Relaxed structures: Ag5CuSn2

One point defect at a time was put into Ag5CuSn2: Ag vacancy (site 1 of 3); O interstitial. The perfect cell has 32 atoms. Its lattice was held, and the atoms relaxed.

Ag5CuSn2 (Pmm2), relaxed in PBEsol:
{"group": "Pmm2", "cell": {"a": 4.688, "b": 5.808, "c": 5.141}, "sites": [["Ag", "1c", 0.5, 0, 0.3216], ["Ag", "2g", 0, 0.2561, 0.1579], ["Ag", "2h", 0.5, 0.2549, 0.8366], ["Cu", "1b", 0, 0.5, 0.6737], ["Sn", "1a", 0, 0, 0.664], ["Sn", "1d", 0.5, 0.5, 0.3516]]}

A neutral Ag vacancy (site 1 of 3) in Ag5CuSn2 (Pmm2), 32-atom cell, relaxed in PBEsol:
{"group": "Imm2", "cell": {"a": 9.375, "b": 11.616, "c": 10.282}, "sites": [["Ag", "2a", 0, 0, 0.4132], ["Ag", "2b", 0, 0.5, 0.4082], ["Ag", "2b", 0, 0.5, 0.9126], ["Ag", "4d", 0, 0.1264, 0.1712], ["Ag", "4d", 0, 0.1269, 0.6717], ["Ag", "4d", 0, 0.371, 0.1649], ["Ag", "4d", 0, 0.3749, 0.6677], ["Ag", "8e", 0.2479, 0.3716, 0.8301], ["Ag", "8e", 0.2494, 0.1267, 0.8287], ["Cu", "8e", 0.2488, 0.2471, 0.0862], ["Sn", "4c", 0.2432, 0, 0.0766], ["Sn", "4c", 0.2495, 0, 0.5833], ["Sn", "4d", 0, 0.2404, 0.9249], ["Sn", "4d", 0, 0.2502, 0.4271]]}

A neutral O interstitial in Ag5CuSn2 (Pmm2), 32-atom cell, relaxed in PBEsol:
33
Lattice="-4.6877 -5.8082 -5.1411 4.6877 5.8082 -5.1411 4.6877 -5.8082 -5.1411" pbc="T T T"
Sn 4.695 -5.789 -13.678
Sn 2.426 -2.929 -12.079
Sn 6.994 -2.922 -12.102
Ag 2.386 -5.853 -11.877
Ag 4.685 -4.309 -11.087
Ag 4.744 -1.464 -11.025
Ag 2.217 -7.298 -9.464
Ag 2.28 -1.522 -9.483
Ag 2.335 -4.34 -9.429
Ag 7.047 -1.464 -9.407
Cu -0.033 -8.739 -8.607
Sn 4.667 -5.815 -8.589
Cu 4.654 -2.997 -8.609
Cu -0.025 -2.869 -8.579
Sn -0.029 -5.87 -8.517
Sn 4.641 -0.146 -8.507
O 5.399 1.816 -7.952
Sn 2.334 -2.903 -6.956
Sn -2.341 -2.919 -6.926
Ag -2.363 -5.881 -6.82
Ag 2.36 -5.832 -6.844
Ag 2.351 0.03 -6.792
Ag -0.007 -4.366 -5.988
Ag 4.744 -4.333 -6.028
Ag 0.026 -1.492 -6.043
Ag 4.655 -1.499 -5.975
Ag 4.657 4.322 -5.946
Ag 4.624 1.467 -5.721
Ag 2.476 -4.373 -4.449
Ag -2.334 -4.391 -4.319
Ag 2.33 -1.49 -4.315
Ag 2.288 1.492 -4.252
Cu -0.246 -2.604 -3.696
